Monoclinic CrMo3O12 from first principles

This crystal was derived from WMo3O12 (Pm; itself made from MoO3 by substitution) by replacing W by Cr.

How was it computed?
rVV10: plane-wave DFT, gave the structure
HSE03: hybrid DFT, at the rVV10 geometry
r2SCAN+rVV10: meta-GGA DFT, relaxed for itself

Computing times, on virtual CPUs of a shared Intel Xeon (Granite Rapids) server
Method | k-points | One run
rVV10 | 9×9×3 | 2.9 min on 2 CPUs
r2SCAN+rVV10 | 9×9×3 | 3.2 min on 2 CPUs
HSE03 | 5×5×2 | 2.9 min on 6 CPUs
One run is the wall time to compute the 16-atom cell from scratch, at fixed geometry with those k-points, plus any analysis of its bands, orbitals and charges, which differs between methods.

The HSE03 k-mesh misses a band edge, which was reached by a step of 0.17 eV along the rVV10 bands. The properties listed below are for a state with no moment on Cr. In rVV10, the conduction edge lies off the points of symmetry and was only roughly located, which at times puts the electron mass 10% or more off. The geometry comes from the rVV10 functional, which tends to make lattice constants too large, by up to about 3%.

What does the calculation predict?
Property | rVV10 | HSE03 | r2SCAN+rVV10
Band gap (eV) | 1.07 | 2.01 | 1.41
Formation energy (eV/atom) | −1.979 | n/a | −1.942
Volume per atom (Å³) | 12.67 | n/a | 12.12
Harmonic-mean electron mass (m_e) | 1.613 | n/a | n/a

In rVV10 the gap is indirect; the valence edge is mainly O p; the conduction edge is mainly Cr d and O p.

Where are the atoms?
The crystal is monoclinic (Pm). Its primitive cell in extended XYZ format, in Å:
16
Lattice="0 3.9917 0.0028 3.6488 0 0 0 0.0073 -13.9142" pbc="T T T"
O 1.824 1.863 -9.999
O 0 2.146 -3.997
O 0 3.855 -10.735
O 1.824 0.154 -3.213
O 1.824 2.011 -6.003
O 0 1.979 -7.739
O 0 3.988 -0.956
O 1.824 0.028 -13.005
O 1.824 3.886 -8.139
O 0 1.933 -12.642
O 0 0.003 -5.734
O 1.824 2.084 -1.316
Mo 1.824 1.64 -8.315
Mo 0 3.681 -12.416
Mo 1.824 0.335 -1.528
Cr 0 2.405 -5.554